Relaxed structures: Mg2VI6

In Mg2VI6, one I atom in 24 (next to 3 Mg) was replaced by S, Cl or Br. All runs used one cell of 36 atoms, in which the atoms and the lattice relaxed.

Mg2VI6 (P-1), spin-polarized, relaxed in r2SCAN+D3(BJ) (our DFT code):
{"group": "P-1", "cell": {"a": 4.128, "b": 8.369, "c": 9.307, "alpha": 104.04, "beta": 102.81, "gamma": 90.01}, "sites": [["I", "2i", 0.1624, 0.0852, 0.3249], ["I", "2i", 0.1678, 0.5791, 0.3354], ["I", "2i", 0.4988, 0.7629, 0.9977], ["Mg", "2i", 0.3335, 0.6678, 0.6671], ["V", "1a", 0, 0, 0]]}

Mg2VI6 (P-1), spin-polarized, relaxed in rVV10 (our DFT code):
{"group": "P-1", "cell": {"a": 4.168, "b": 8.333, "c": 9.271, "alpha": 102.86, "beta": 102.98, "gamma": 90.01}, "sites": [["I", "2i", 0.1633, 0.0815, 0.3267], ["I", "2i", 0.166, 0.5822, 0.3319], ["I", "2i", 0.4999, 0.2382, 0.9995], ["Mg", "2i", 0.3334, 0.6678, 0.6667], ["V", "1a", 0, 0, 0]]}

Mg2VI6 (P-1), spin-polarized, relaxed in BEEF-vdW (VASP):
{"group": "P-1", "cell": {"a": 4.21, "b": 8.745, "c": 9.672, "alpha": 105.96, "beta": 102.53, "gamma": 90.04}, "sites": [["I", "2i", 0.1584, 0.0914, 0.3196], ["I", "2i", 0.1697, 0.573, 0.3402], ["I", "2i", 0.4962, 0.7699, 0.9928], ["Mg", "2i", 0.3358, 0.6677, 0.667], ["V", "1a", 0, 0, 0]]}

Mg2VI6 (P-1), spin-polarized, relaxed in r2SCAN+D3(BJ)-ATM (our DFT code):
{"group": "P-1", "cell": {"a": 4.134, "b": 8.406, "c": 9.341, "alpha": 104.28, "beta": 102.78, "gamma": 90.01}, "sites": [["I", "2i", 0.1621, 0.086, 0.3243], ["I", "2i", 0.168, 0.5783, 0.336], ["I", "2i", 0.4985, 0.7638, 0.9972], ["Mg", "2i", 0.3336, 0.6677, 0.6671], ["V", "1a", 0, 0, 0]]}

Mg2VI6 (P-1), spin-polarized, relaxed in HSE06+D3(BJ) (our DFT code):
{"group": "P-1", "cell": {"a": 4.063, "b": 8.15, "c": 9.084, "alpha": 103.25, "beta": 102.91, "gamma": 90.01}, "sites": [["I", "2i", 0.1644, 0.0819, 0.3288], ["I", "2i", 0.1662, 0.5827, 0.3324], ["I", "2i", 0.4999, 0.242, 0.9997], ["Mg", "2i", 0.3334, 0.6676, 0.6668], ["V", "1a", 0, 0, 0]]}

S substituting for I (next to 3 Mg) in Mg2VI6 (P-1), 1 in 24, spin-polarized, relaxed in r2SCAN+D3(BJ) (our DFT code):
36
Lattice="-9.0199 6.1468 -0.4271 -6.5687 -2.0484 -8.3859 -2.4501 -8.1947 7.9586" pbc="T T T"
Mg -13.427 2.3 -5.804
I -10.591 -2.048 -5.181
I -10.555 2.031 -5.191
I -13.988 0.016 -4.036
S -4.786 -2.048 -3.823
Mg -11.577 4.095 -3.365
Mg -11.194 -4.096 -3.223
Mg -11.202 0.032 -3.239
I -8.447 -8.198 -2.312
I -8.412 -4.101 -2.298
I -8.42 0.011 -2.297
I -8.504 4.098 -2.301
I -11.725 -6.148 -1.244
I -11.72 -2.045 -1.245
I -11.746 2.053 -1.24
I -2.733 -0.004 -0.82
V -9.002 -6.161 -0.415
V -8.998 -2.044 -0.43
V -9.018 2.078 -0.433
V -9.022 6.129 -0.449
I -15.323 -4.103 -0.12
I -6.316 -6.205 0.44
I -6.282 -2.045 0.378
I -6.332 2.11 0.433
I -9.594 -8.228 1.433
I -9.588 0.014 1.441
I -9.601 4.116 1.45
I -9.587 -4.098 1.45
Mg -6.81 -4.132 2.359
Mg -6.803 0.039 2.362
Mg -6.853 -8.448 2.578
I -13.008 -2.03 2.768
I -4.027 -4.095 3.203
I -7.434 -6.162 4.344
I -7.413 -2.047 4.309
Mg -4.66 -6.174 5.139

S substituting for I (next to 3 Mg) in Mg2VI6 (P-1), 1 in 24, spin-polarized, relaxed in rVV10 (our DFT code):
36
Lattice="-8.9824 6.2095 -0.5169 -6.6205 -2.0688 -8.4708 -2.3605 -8.2783 7.9543" pbc="T T T"
Mg -13.441 2.334 -5.928
I -10.552 -2.07 -5.319
I -10.53 2.056 -5.323
I -13.999 0.008 -4.162
S -4.847 -2.071 -3.841
Mg -11.583 4.138 -3.465
Mg -11.18 0.033 -3.358
Mg -11.176 -4.138 -3.343
I -8.402 -8.28 -2.411
I -8.36 -4.139 -2.401
I -8.367 0.005 -2.401
I -8.467 4.14 -2.406
I -11.704 -6.207 -1.335
I -11.698 -2.066 -1.337
I -11.729 2.066 -1.326
I -2.76 0.001 -0.816
V -8.957 -6.22 -0.51
V -8.953 -2.065 -0.527
V -8.973 2.095 -0.528
V -8.985 6.193 -0.54
I -15.226 -4.143 -0.287
I -6.254 -6.269 0.349
I -6.216 -2.067 0.275
I -6.267 2.135 0.343
I -9.562 -8.301 1.352
I -9.55 -4.136 1.361
I -9.549 0.008 1.355
I -9.569 4.153 1.366
Mg -6.742 -4.175 2.287
Mg -6.735 0.042 2.287
Mg -6.82 -8.546 2.543
I -12.896 -2.053 2.631
I -3.935 -4.138 3.151
I -7.396 -6.215 4.302
I -7.369 -2.069 4.256
Mg -4.592 -6.239 5.108

S substituting for I (next to 3 Mg) in Mg2VI6 (P-1), 1 in 24, spin-polarized, relaxed in BEEF-vdW (VASP):
36
Lattice="-9.4039 6.2676 -0.2745 -6.6985 -2.089 -8.5573 -2.7024 -8.3529 8.28" pbc="T T T"
Mg -13.902 2.362 -5.751
I -11.021 -2.091 -5.118
I -10.977 2.071 -5.126
I -14.456 0.021 -3.967
S -4.859 -2.085 -3.92
Mg -12.029 4.177 -3.282
Mg -11.627 0.038 -3.157
Mg -11.625 -4.18 -3.135
I -8.831 -8.353 -2.178
I -8.804 -4.18 -2.163
I -8.809 0.011 -2.163
I -8.873 4.178 -2.153
I -12.14 -6.269 -1.123
I -12.135 -2.083 -1.128
I -12.162 2.095 -1.123
I -2.766 -0.008 -0.853
V -9.385 -6.281 -0.261
V -9.385 -2.082 -0.278
V -9.398 2.122 -0.281
V -9.402 6.249 -0.296
I -16.051 -4.178 0.206
I -6.669 -6.314 0.614
I -6.639 -2.085 0.563
I -6.683 2.142 0.615
I -9.973 -8.386 1.601
I -9.969 -4.177 1.62
I -9.974 0.014 1.611
I -9.981 4.198 1.623
Mg -7.151 -4.22 2.571
Mg -7.15 0.045 2.573
Mg -7.186 -8.624 2.799
I -13.679 -2.064 3.156
I -4.325 -4.174 3.438
I -7.752 -2.087 4.547
I -7.767 -6.286 4.583
Mg -4.95 -6.301 5.403

S substituting for I (next to 3 Mg) in Mg2VI6 (P-1), 1 in 24, spin-polarized, relaxed in r2SCAN+D3(BJ)-ATM (our DFT code):
36
Lattice="-9.0579 6.155 -0.4091 -6.5789 -2.051 -8.399 -2.4781 -8.2059 7.9902" pbc="T T T"
Mg -13.469 2.303 -5.797
I -10.634 -2.052 -5.169
I -10.594 2.032 -5.18
I -14.032 0.018 -4.024
S -4.787 -2.051 -3.836
Mg -11.618 4.101 -3.356
Mg -11.236 -4.102 -3.209
Mg -11.243 0.032 -3.225
I -8.486 -8.209 -2.295
I -8.453 -4.106 -2.279
I -8.46 0.011 -2.278
I -8.539 4.103 -2.282
I -11.765 -6.157 -1.228
I -11.761 -2.047 -1.229
I -11.786 2.057 -1.226
I -2.734 -0.005 -0.824
V -9.041 -6.171 -0.395
V -9.038 -2.046 -0.41
V -9.056 2.081 -0.414
V -9.059 6.137 -0.432
I -15.396 -4.108 -0.085
I -6.321 -2.048 0.401
I -6.353 -6.212 0.461
I -6.368 2.111 0.454
I -9.632 -8.241 1.452
I -9.626 -4.104 1.472
I -9.627 0.016 1.462
I -9.638 4.122 1.469
Mg -6.847 -4.138 2.384
Mg -6.839 0.04 2.387
Mg -6.886 -8.46 2.598
I -13.075 -2.032 2.81
I -4.06 -4.1 3.228
I -7.447 -2.05 4.336
I -7.468 -6.172 4.37
Mg -4.691 -6.183 5.166

S substituting for I (next to 3 Mg) in Mg2VI6 (P-1), 1 in 24, spin-polarized, relaxed in HSE06+D3(BJ) (our DFT code):
36
Lattice="-8.8046 6.0547 -0.4885 -6.473 -2.0144 -8.253 -2.3289 -8.0726 7.7689" pbc="T T T"
Mg -13.138 2.216 -5.762
I -10.351 -2.011 -5.18
I -10.296 2.006 -5.196
I -13.713 0.007 -4.013
S -4.74 -2.014 -3.769
Mg -11.324 4.006 -3.39
Mg -10.923 -4.023 -3.229
Mg -10.939 0.022 -3.236
I -8.236 -8.111 -2.354
I -8.182 -4.044 -2.367
I -8.195 0.01 -2.369
I -8.307 4.089 -2.358
I -11.496 -6.055 -1.289
I -11.494 -2.016 -1.277
I -11.519 2.034 -1.294
I -2.671 0.008 -0.78
V -8.789 -6.063 -0.477
V -8.778 -2.015 -0.49
V -8.806 2.037 -0.49
I -14.961 -4.044 -0.288
I -6.066 -2.012 0.285
I -6.119 -6.147 0.393
I -6.127 2.107 0.377
I -9.384 -8.146 1.355
I -9.365 -4.042 1.401
I -9.371 0.014 1.397
I -0.582 -1.955 1.857
Mg -6.625 -4.053 2.241
Mg -6.631 0.029 2.246
Mg -6.662 -8.275 2.49
I -12.649 -2.005 2.592
I -3.862 -4.031 3.067
I -7.268 -6.061 4.24
I -7.215 -2.023 4.188
Mg -4.525 -6.044 4.97
V -11.134 -2.033 7.259

Cl substituting for I (next to 3 Mg) in Mg2VI6 (P-1), 1 in 24, spin-polarized, relaxed in r2SCAN+D3(BJ) (our DFT code):
36
Lattice="-9.0499 6.1609 -0.4075 -6.5731 -2.0536 -8.3796 -2.4755 -8.213 7.9708" pbc="T T T"
Mg -13.42 2.144 -5.951
I -10.666 -2.049 -5.157
I -10.627 2.044 -5.177
I -14.031 0.068 -4.014
Cl -4.617 -2.055 -3.899
Mg -11.315 4.107 -3.264
Mg -11.246 -4.107 -3.179
Mg -11.242 0.007 -3.185
I -8.491 -8.214 -2.297
I -8.484 -4.105 -2.286
I -8.487 0.004 -2.287
I -8.518 4.105 -2.309
I -11.786 -6.171 -1.204
I -11.796 -2.048 -1.209
I -11.814 2.085 -1.239
I -2.767 -0.026 -0.836
V -9.05 -6.173 -0.385
V -9.062 -2.05 -0.392
V -9.069 2.075 -0.396
I -15.368 -4.11 -0.036
V -0.019 -0.01 -0.007
I -6.327 -6.187 0.431
I -6.329 -2.049 0.404
I -6.342 2.083 0.427
I -9.605 -8.251 1.521
I -9.627 -4.113 1.504
I -9.638 0.015 1.499
I -9.612 4.138 1.527
Mg -6.843 -8.308 2.427
Mg -6.87 -4.125 2.382
Mg -6.876 0.024 2.382
I -13.102 -2.045 2.794
I -4.088 -4.106 3.223
I -7.458 -6.226 4.36
I -7.46 -2.053 4.352
Mg -4.674 -6.166 5.19

Cl substituting for I (next to 3 Mg) in Mg2VI6 (P-1), 1 in 24, spin-polarized, relaxed in rVV10 (our DFT code):
36
Lattice="-9.0087 6.2211 -0.5039 -6.6286 -2.0733 -8.4609 -2.3778 -8.2919 7.9551" pbc="T T T"
Mg -13.426 2.169 -6.087
I -10.626 -2.067 -5.306
I -10.599 2.069 -5.317
I -14.041 0.064 -4.142
Cl -4.677 -2.075 -3.92
Mg -11.312 4.147 -3.379
Mg -11.219 -4.145 -3.308
Mg -11.219 0.006 -3.309
I -8.444 -8.295 -2.401
I -8.429 -4.143 -2.395
I -8.436 0.004 -2.395
I -8.476 4.147 -2.412
I -11.758 -6.226 -1.303
I -11.768 -2.069 -1.309
I -11.789 2.1 -1.332
I -2.788 -0.023 -0.832
V -9.003 -6.23 -0.485
V -9.014 -2.07 -0.495
V -9.024 2.094 -0.495
I -15.273 -4.148 -0.218
V -0.022 -0.01 -0.006
I -6.265 -6.251 0.337
I -6.261 -2.069 0.294
I -6.282 2.108 0.332
I -9.571 -8.326 1.429
I -9.583 -4.15 1.409
I -9.594 0.013 1.405
I -9.579 4.175 1.435
Mg -6.8 -4.164 2.303
Mg -6.807 0.024 2.304
Mg -6.793 -8.391 2.373
I -12.977 -2.068 2.64
I -3.991 -4.147 3.156
I -7.413 -6.281 4.314
I -7.408 -2.073 4.296
Mg -4.598 -6.223 5.149

Cl substituting for I (next to 3 Mg) in Mg2VI6 (P-1), 1 in 24, spin-polarized, relaxed in BEEF-vdW (VASP):
36
Lattice="-9.4074 6.2785 -0.2637 -6.6927 -2.0936 -8.5468 -2.7213 -8.38 8.289" pbc="T T T"
Mg -13.857 2.18 -5.917
I -11.071 -2.095 -5.091
I -11.025 2.078 -5.116
Cl -4.685 -2.094 -3.991
I -14.471 0.07 -3.954
Mg -11.715 4.181 -3.18
Mg -11.651 -4.196 -3.085
Mg -11.645 -0.001 -3.093
I -8.862 -8.382 -2.162
I -8.853 -4.193 -2.156
I -8.853 0.001 -2.159
I -8.881 4.183 -2.181
I -12.183 -6.297 -1.08
I -12.188 -2.092 -1.089
I -12.206 2.123 -1.126
I -2.8 -0.029 -0.867
V -9.427 2.113 -0.251
V -9.414 -6.298 -0.233
V -9.421 -2.094 -0.247
V -0.02 -0.012 -0.006
I -16.058 -4.2 0.287
I -6.661 -6.308 0.61
I -6.658 -2.095 0.58
I -6.669 2.118 0.598
I -9.961 -8.418 1.692
I -9.985 -4.196 1.671
I -9.992 0.013 1.662
I -9.964 4.217 1.69
Mg -7.161 -8.472 2.633
Mg -7.199 -4.208 2.592
Mg -7.197 0.023 2.576
I -13.741 -2.095 3.172
I -4.378 -4.195 3.46
I -7.781 -6.357 4.595
I -7.784 -2.093 4.584
Mg -4.959 -6.296 5.456

Cl substituting for I (next to 3 Mg) in Mg2VI6 (P-1), 1 in 24, spin-polarized, relaxed in r2SCAN+D3(BJ)-ATM (our DFT code):
36
Lattice="-9.0866 6.1688 -0.388 -6.5812 -2.0564 -8.3921 -2.505 -8.2245 8.0035" pbc="T T T"
Mg -13.459 2.146 -5.942
I -10.664 2.044 -5.164
I -10.708 -2.053 -5.141
I -14.073 0.069 -4.001
Cl -4.615 -2.057 -3.911
Mg -11.351 4.112 -3.252
Mg -11.288 -4.113 -3.162
Mg -11.283 0.007 -3.169
I -8.529 -8.225 -2.278
I -8.524 -4.112 -2.265
I -8.526 0.004 -2.266
I -8.554 4.11 -2.291
I -11.826 -6.181 -1.185
I -11.836 -2.05 -1.19
I -11.853 2.089 -1.223
I -2.767 -0.027 -0.84
V -9.089 -6.182 -0.364
V -9.101 -2.053 -0.37
V -9.106 2.077 -0.376
I -15.439 -4.116 0.004
V -0.018 -0.01 -0.008
I -6.366 -2.053 0.43
I -6.378 2.084 0.449
I -6.364 -6.194 0.453
I -9.641 -8.264 1.542
I -9.665 -4.119 1.527
I -9.676 0.016 1.521
I -9.647 4.144 1.547
Mg -6.875 -8.319 2.449
Mg -6.906 -4.132 2.408
Mg -6.912 0.024 2.408
I -13.168 -2.048 2.839
I -4.122 -4.112 3.25
I -7.492 -6.237 4.386
I -7.496 -2.056 4.379
Mg -4.705 -6.175 5.219

Cl substituting for I (next to 3 Mg) in Mg2VI6 (P-1), 1 in 24, spin-polarized, relaxed in HSE06+D3(BJ) (our DFT code):
36
Lattice="-8.8276 6.0648 -0.4672 -6.4729 -2.0213 -8.245 -2.3534 -8.0848 7.7768" pbc="T T T"
I -15.873 2.048 -6.79
Mg -13.144 2.11 -5.908
I -10.4 -2.017 -5.157
I -10.377 2.017 -5.166
I -13.744 0.054 -4.004
Cl -4.592 -2.023 -3.8
Mg -11.075 4.043 -3.267
Mg -10.982 -4.042 -3.201
Mg -10.981 0.003 -3.203
I -8.259 -8.087 -2.351
I -8.295 4.042 -2.364
I -8.242 -4.038 -2.343
I -8.247 0.001 -2.343
I -11.546 -2.018 -1.25
I -11.568 2.044 -1.273
I -11.538 -6.07 -1.245
I -2.747 -0.02 -0.81
V -8.833 -2.019 -0.457
V -8.844 2.04 -0.459
V -8.823 -6.074 -0.449
I -14.951 -4.045 -0.167
V -0.022 -0.009 -0.007
I -6.119 -2.018 0.311
I -6.14 2.057 0.348
I -6.124 -6.097 0.353
I -9.394 -8.117 1.449
I -9.406 -4.047 1.432
I -9.416 0.011 1.427
Mg -6.668 -8.177 2.336
Mg -6.672 -4.058 2.274
Mg -6.679 0.021 2.274
I -12.731 -2.018 2.611
I -3.921 -4.042 3.089
I -7.274 -6.115 4.236
I -7.269 -2.022 4.222
Mg -4.518 -6.066 5.037

Br substituting for I (next to 3 Mg) in Mg2VI6 (P-1), 1 in 24, spin-polarized, relaxed in r2SCAN+D3(BJ) (our DFT code):
36
Lattice="-9.0467 6.173 -0.4232 -6.5845 -2.0575 -8.398 -2.4611 -8.2291 7.9738" pbc="T T T"
Mg -13.434 2.108 -5.999
I -10.661 -2.054 -5.184
I -10.643 2.055 -5.194
I -14.029 0.039 -4.048
Br -4.782 -2.058 -3.786
Mg -11.286 4.115 -3.252
Mg -11.24 -4.114 -3.208
Mg -11.239 0.005 -3.21
I -8.487 -8.231 -2.316
I -8.476 -4.113 -2.312
I -8.48 0.003 -2.312
I -8.504 4.115 -2.322
I -11.799 2.075 -1.25
I -11.78 -6.177 -1.231
I -11.784 -2.054 -1.234
I -2.756 -0.015 -0.829
V -9.045 -6.179 -0.411
V -9.05 -2.055 -0.417
V -9.057 2.07 -0.417
I -15.363 -4.116 -0.046
V -0.013 -0.006 -0.003
I -6.318 -6.189 0.408
I -6.316 -2.055 0.387
I -6.328 2.076 0.406
I -9.606 -8.251 1.492
I -9.615 -4.117 1.48
I -9.622 0.008 1.477
I -9.611 4.133 1.496
Mg -6.847 -8.282 2.398
Mg -6.856 -4.125 2.368
Mg -6.86 0.014 2.368
I -13.104 -2.054 2.781
I -4.074 -4.116 3.215
I -7.446 -6.21 4.348
I -7.444 -2.057 4.34
Mg -4.661 -6.176 5.186

Br substituting for I (next to 3 Mg) in Mg2VI6 (P-1), 1 in 24, spin-polarized, relaxed in rVV10 (our DFT code):
36
Lattice="-9.0073 6.2334 -0.517 -6.6388 -2.0775 -8.4806 -2.3666 -8.3089 7.9621" pbc="T T T"
Mg -13.438 2.13 -6.138
I -10.622 -2.073 -5.33
I -10.614 2.079 -5.333
I -14.04 0.035 -4.174
Br -4.848 -2.078 -3.805
Mg -11.278 4.155 -3.365
Mg -11.215 -4.154 -3.333
Mg -11.218 0.003 -3.332
I -8.441 -8.312 -2.416
I -8.425 -4.151 -2.416
I -8.43 0.002 -2.417
I -8.462 4.157 -2.422
I -11.755 -6.234 -1.327
I -11.76 -2.076 -1.331
I -11.776 2.091 -1.342
I -2.776 -0.012 -0.827
V -9.001 -6.237 -0.508
V -9.005 -2.075 -0.516
V -9.015 2.089 -0.513
I -15.27 -4.155 -0.225
V -0.015 -0.006 -0.002
I -6.258 -6.253 0.316
I -6.252 -2.074 0.283
I -6.269 2.101 0.313
I -9.574 -8.327 1.403
I -9.575 -4.156 1.389
I -9.582 0.006 1.387
I -9.579 4.171 1.407
Mg -6.796 -8.363 2.341
Mg -6.791 -4.163 2.295
Mg -6.795 0.013 2.295
I -12.981 -2.077 2.631
I -3.98 -4.157 3.152
I -7.403 -6.265 4.304
I -7.396 -2.077 4.29
Mg -4.588 -6.234 5.147

Br substituting for I (next to 3 Mg) in Mg2VI6 (P-1), 1 in 24, spin-polarized, relaxed in BEEF-vdW (VASP):
36
Lattice="-9.4161 6.2962 -0.2773 -6.7102 -2.0987 -8.5626 -2.7047 -8.3934 8.2841" pbc="T T T"
Mg -13.885 2.149 -5.967
I -11.076 -2.096 -5.12
I -11.055 2.095 -5.13
I -14.481 0.042 -3.985
Br -4.859 -2.099 -3.871
Mg -11.696 4.194 -3.157
Mg -11.654 -4.203 -3.116
Mg -11.654 -0.001 -3.119
I -8.865 -8.396 -2.186
I -8.855 -4.197 -2.184
I -8.857 0.004 -2.186
I -8.878 4.198 -2.192
I -12.184 -6.303 -1.111
I -12.186 -2.097 -1.116
I -12.201 2.114 -1.133
I -2.789 -0.018 -0.856
V -9.415 -6.302 -0.264
V -9.418 -2.096 -0.273
V -9.426 2.111 -0.273
V -0.012 -0.006 -0.002
I -16.068 -4.196 0.272
I -6.656 -6.309 0.583
I -6.652 -2.093 0.56
I -6.664 2.117 0.576
I -9.977 -4.198 1.644
I -9.983 0.008 1.64
I -9.967 -8.416 1.658
I -9.972 4.215 1.66
Mg -7.172 -8.445 2.601
Mg -7.184 -4.199 2.568
Mg -7.187 0.02 2.568
I -13.759 -2.097 3.155
I -4.363 -4.2 3.444
I -7.772 -6.333 4.576
I -7.77 -2.095 4.569
Mg -4.95 -6.304 5.442

Br substituting for I (next to 3 Mg) in Mg2VI6 (P-1), 1 in 24, spin-polarized, relaxed in r2SCAN+D3(BJ)-ATM (our DFT code):
36
Lattice="-9.086 6.1816 -0.4029 -6.5936 -2.0604 -8.4096 -2.4912 -8.2407 8.0057" pbc="T T T"
Mg -13.478 2.111 -5.988
I -10.704 -2.057 -5.169
I -10.684 2.057 -5.18
I -14.074 0.04 -4.033
Br -4.783 -2.061 -3.795
Mg -11.283 -4.12 -3.191
Mg -11.282 0.005 -3.194
Mg -11.325 4.121 -3.237
I -8.526 -8.242 -2.296
I -8.518 -4.119 -2.291
I -8.521 0.003 -2.292
I -8.542 4.121 -2.303
I -11.822 -6.186 -1.212
I -11.827 -2.057 -1.216
I -11.84 2.079 -1.233
I -2.757 -0.016 -0.832
V -9.085 -6.188 -0.39
V -9.09 -2.058 -0.396
V -9.097 2.073 -0.396
I -15.438 -4.122 -0.005
V -0.013 -0.006 -0.003
I -6.356 -6.197 0.431
I -6.355 -2.058 0.411
I -6.365 2.078 0.428
I -9.644 -8.263 1.514
I -9.655 -4.124 1.502
I -9.662 0.008 1.5
I -9.649 4.139 1.518
Mg -6.882 -8.293 2.42
Mg -6.894 -4.131 2.393
Mg -6.898 0.014 2.393
I -13.175 -2.056 2.826
I -4.108 -4.121 3.241
I -7.481 -6.22 4.373
I -7.48 -2.06 4.367
Mg -4.694 -6.185 5.214

Br substituting for I (next to 3 Mg) in Mg2VI6 (P-1), 1 in 24, spin-polarized, relaxed in HSE06+D3(BJ) (our DFT code):
36
Lattice="-8.8269 6.0759 -0.4776 -6.4813 -2.0251 -8.2621 -2.3449 -8.1003 7.7839" pbc="T T T"
Mg -13.153 2.075 -5.953
I -10.398 -2.022 -5.176
I -10.389 2.026 -5.179
I -13.744 0.03 -4.031
Br -4.745 -2.026 -3.696
Mg -11.043 4.05 -3.254
Mg -10.981 -4.05 -3.222
Mg -10.983 0.002 -3.222
I -8.258 -8.103 -2.363
I -8.241 -4.047 -2.361
I -8.246 0 -2.361
I -8.281 4.051 -2.371
I -11.537 -6.077 -1.265
I -11.541 -2.024 -1.268
I -11.556 2.037 -1.28
I -2.736 -0.011 -0.804
V -8.822 -6.081 -0.469
V -8.827 -2.024 -0.474
V -8.836 2.035 -0.474
I -14.948 -4.052 -0.171
V -0.015 -0.005 -0.004
I -6.118 -6.097 0.334
I -6.112 -2.023 0.303
I -6.129 2.048 0.331
I -9.397 -8.118 1.427
I -9.4 -4.052 1.415
I -9.406 0.005 1.413
I -9.401 4.065 1.431
Mg -6.67 -8.152 2.308
Mg -6.665 -4.058 2.267
Mg -6.669 0.011 2.267
I -12.735 -2.026 2.605
I -3.913 -4.051 3.088
I -7.266 -6.104 4.228
I -7.26 -2.025 4.217
Mg -4.51 -6.077 5.038
